Computed properties of Ag2CoGeSe4 (Pmn21)

Ag2CoGeSe4 was built from Ag2FeGeSe4 (Pmn21) by replacing Fe by Co.

Method
The geometry is from PBEsol (our DFT code, 420 eV cutoff) under symmetry constraints. Values from the machine-learned potential SevenNet-0 and r2SCAN (our DFT code) follow a separate relaxation.

Computing times, on virtual CPUs of a shared AMD EPYC server
Method | k-points | One run
PBEsol (our DFT code) | 4×4×5 | 97 s on 4 CPUs
MGGAC (VASP) | 4×4×5 | not given
r2SCAN (our DFT code) | 4×4×5 | 3.1 min on 2 CPUs
HISS (our DFT code) | 4×4×5 | 3.4 min on 16 CPUs
HSE06 (our DFT code) | 4×4×5 | 3.6 min on 16 CPUs
SevenNet-0 | n/a | under 1 s on 1 CPU
PBEsol+DMFT (w2dynamics) | 6×6×4 | not given
One run is the wall time to compute the 16-atom cell from scratch, at fixed geometry with those k-points, plus any analysis of its bands, orbitals and charges, which differs between methods. DMFT's k-points and times are for primitive cells, which can have fewer atoms, and one run covers its bands and all the iterations of its loop.

Bulk Ag2CoGeSe4 was computed with parallel spins. At its relaxed geometry under PBEsol, one antiparallel start ends about 45 meV per magnetic atom lower, so the moment, gap and stability given are not the ground state's.

Properties
Method | Band gap (eV) | Formation energy (eV/atom) | Spin moment per atom (μB) | Volume per atom (Å³)
PBEsol | 0.00 | −0.091 | 0.34 | 23.28
SevenNet-0 | n/a | −0.169 | n/a | 24.68
r2SCAN | 0.33 | −0.255 | 0.38 | 24.40

It has no band gap in PBEsol, and the states at the Fermi level are mainly Co d and Se p. The hybrid HSE06 in our DFT code disagrees on the formation energy, giving −0.411 eV/atom. Dynamical mean-field theory (PBEsol+DMFT in w2dynamics; U = 7.3 eV and J = 0.88 eV on Co d; a static U of 3 eV on Se p) describes the paramagnet at 600 K. Such results depend on U and J, and a gap is typically 0.6 eV off. The paramagnet is an insulator, whose states are 42% Co d just below the gap and 24% just above. It has a gap of about 0.5 eV and unscreened d moments of up to 2.8 μB.

Stability
At 0 K, SevenNet-0 finds no imaginary vibration in a supercell of 32 atoms.

Structure
The crystal is orthorhombic (Pmn21). Its primitive cell in fractional coordinates:
a, b, c = 7.768, 7.162, 6.694 Å; α, β, γ = 90°, 90°, 90°
Co 0 0.661 0.5297
Co 0.5 0.339 0.0297
Ge 0 0.3381 0.0192
Ge 0.5 0.6619 0.5192
Se 0 0.6386 0.1825
Se 0.5 0.3614 0.6825
Se 0 0.3618 0.6569
Se 0.5 0.6382 0.1569
Se 0.2427 0.8341 0.6174
Se 0.2573 0.1659 0.1174
Se 0.7573 0.8341 0.6174
Se 0.7427 0.1659 0.1174
Ag 0.2424 0.8178 0.9998
Ag 0.2576 0.1822 0.4998
Ag 0.7576 0.8178 0.9998
Ag 0.7424 0.1822 0.4998